Orthorhombic WFe3 from first principles

This crystal was derived from MoCr3 (Cmcm) by replacing Cr by Fe, then replacing Mo by W.

How was it computed?
r2SCAN: meta-GGA DFT (VASP), gave the structure
PBEsol: plane-wave DFT (VASP), relaxed for itself
PET-OMat-S: machine-learned potential, relaxed for itself

Computing times, on virtual CPUs of a shared Intel Xeon server
Method | k-points | One run
r2SCAN (VASP) | 9×9×10 | not given
r2SCAN (GPAW) | 9×9×10 | 8.6 min on 8 CPUs
PBEsol (VASP) | 9×9×10 | not given
TM (VASP) | 9×9×10 | not given
RPA@PBEsol (VASP) | n/a | not given
PET-OMat-S | n/a | under 1 s on 1 CPU
PBEsol+DMFT (w2dynamics) | 8×8×8 | not given
One run is the wall time to compute the 8-atom cell from scratch, at fixed geometry with those k-points, plus any analysis of its bands, orbitals and charges, which differs between methods. The RPA's time for a cell covers about twenty starts of its program, on the primitive cell and several k-meshes, which count as one run. DMFT's k-points and times are for primitive cells, which can have fewer atoms, and one run covers its bands and all the iterations of its loop.

r2SCAN tends to overstate a metal's moments. The density of states is a broadened average over interpolated bands, and can be 20% or more from the value at the Fermi level itself. Bulk WFe3 (WFe3) was computed with parallel spins. At its relaxed geometry under PBEsol, the lower of two antiparallel starts ends about 40 meV per magnetic atom higher, and no other order was tried.

Where are the atoms?
The crystal is orthorhombic (Cmcm). Its primitive cell in extended XYZ format, in Å:
8
Lattice="2.9191 -4.1432 0 2.9191 4.1432 0 0 0 4.1404" pbc="T T T"
Fe 2.919 1.035 3.105
Fe 2.919 -1.035 1.035
Fe 4.354 -1.011 3.105
Fe 1.484 1.011 1.035
Fe 4.354 1.011 1.035
Fe 1.484 -1.011 3.105
W 2.919 -3.061 3.105
W 2.919 3.061 1.035

What does the calculation predict?
Property | r2SCAN | PBEsol | PET-OMat-S
Formation energy (eV/atom) | 0.149 | 0.053 | 0.053
Spin moment per atom (μB) | 1.51 | 1.29 | n/a
Volume per atom (Å³) | 12.52 | 11.95 | 12.46
Bulk modulus (GPa) | n/a | n/a | 194
Density of states within 0.4 eV of E_F (states/eV per atom) | 0.63 | 0.93 | n/a

It has no band gap in r2SCAN, and the states at the Fermi level are mainly Fe d and W d. Dynamical mean-field theory (PBEsol+DMFT in w2dynamics; U = 6.6 eV and J = 0.82 eV on Fe d) describes the paramagnet at 600 K. Such results depend on U and J. The paramagnet is a bad metal, in which d electrons of Fe scatter too strongly to form quasiparticles, so it has no mass enhancement. It has unscreened d moments of up to 2.1 μB.

What is known of its stability?
At 0 K, PET-OMat-S finds no imaginary vibration in a supercell of 64 atoms. In r2SCAN it is unstable against its elements. The RPA's numerical error is about 5 meV per atom in a crystal with a clear gap and 15 in one without (40 in a magnetic metal), or at times three times that, so it doesn't resolve smaller differences. Its formation energies count from magnetic elements whose own energies can be 0.1 to 0.2 eV per atom off. In RPA@PBEsol (VASP), at the r2SCAN geometry and so with some strain energy, this crystal's formation energy from the elements is 0.104 eV/atom.